Crystal record: Li2Be2PAs (P-6m2)

Li2Be2PAs was derived from Na2Be2PAs (P-6m2) by replacing Na by Li.

Method
We optimised the atoms and lattice with plane-wave r2SCAN in VASP, keeping the symmetry. We then ran the hybrid HSE06 (VASP) on the result.

Computing times, on virtual CPUs of a shared Intel Xeon server
Method | k-points | One run
r2SCAN (VASP) | 8×8×3 | not given
rSCAN (GPAW) | 8×8×3 | 42 s on 2 CPUs
mTASK (VASP) | 8×8×3 | not given
SOGGA11-X (VASP) | 5×5×2 | not given
HSE06 (VASP) | 5×5×2 | not given
RPA@r2SCAN (VASP) | n/a | not given
One run is the wall time to compute the 6-atom cell from scratch, at fixed geometry with those k-points, plus any analysis of its bands, orbitals and charges, which differs between methods. The RPA's time for a cell covers about twenty starts of its program, on the primitive cell and several k-meshes, which count as one run.

The formation energy's elemental references include orthorhombic P. For the thermal conductivity, force constants were fitted to randomly displaced supercells, with k-meshes of their own, for the phonons' Boltzmann equation with three-phonon, four-phonon and isotope scattering. The crystal is perfect, ordered and at its 0 K volume, and conduction and scattering by electrons are left out. With r2SCAN or PBEsol, half of about 90 measured crystals came within a fifth and nine in ten within a factor of 2, not counting the softest and most anharmonic, for which no value is given. Heat that tunnels between modes is added, by Wigner's formula. Where no program gave Born charges under r2SCAN, PBEsol's were used, which in eleven tests changed a value by up to 4%. Where vibrations are sensitive to thermal motion, as here, PBEsol has typically come out a sixth too low. A random alloy can conduct several times less than an ordered one, and tens of times less if its masses differ widely. A learned potential lacks long-range dipole forces, and is typically 10 to 25% from DFT.

Properties
Method | Band gap (eV) | Formation energy (eV/atom) | Volume per atom (Å³) | Mean lattice thermal conductivity at 300 K (W/(m K))
r2SCAN | 1.60 | −0.600 | 14.78 | 4.38
HSE06 | 1.92 | n/a | n/a | n/a

In r2SCAN the gap is indirect; the valence edge is mainly As p and Be p; the conduction edge is mainly Be p. SOGGA11-X typically makes a semiconductor's gap 1.6 eV too wide. The hybrid SOGGA11-X in the program VASP disagrees on the band gap, giving 3.45 eV.

Stability
At 0 K, PBEsol in the program VASP finds no imaginary vibration at the zone centre. The RPA's numerical error is about 5 meV per atom in a crystal with a clear gap and 15 in one without, or at times three times that, so it doesn't resolve smaller differences. In RPA@r2SCAN (VASP), at the r2SCAN geometry, this crystal's formation energy from the elements is −0.600 eV/atom.

Structure
The crystal is hexagonal, P-6m2 (No. 187), with a = 3.691 Å, c = 7.521 Å. Its sites are Be 1c (1/3, 2/3, 0), 1f (2/3, 1/3, 1/2); Li 2g (0, 0, 0.246); P 1e (2/3, 1/3, 0); As 1d (1/3, 2/3, 1/2).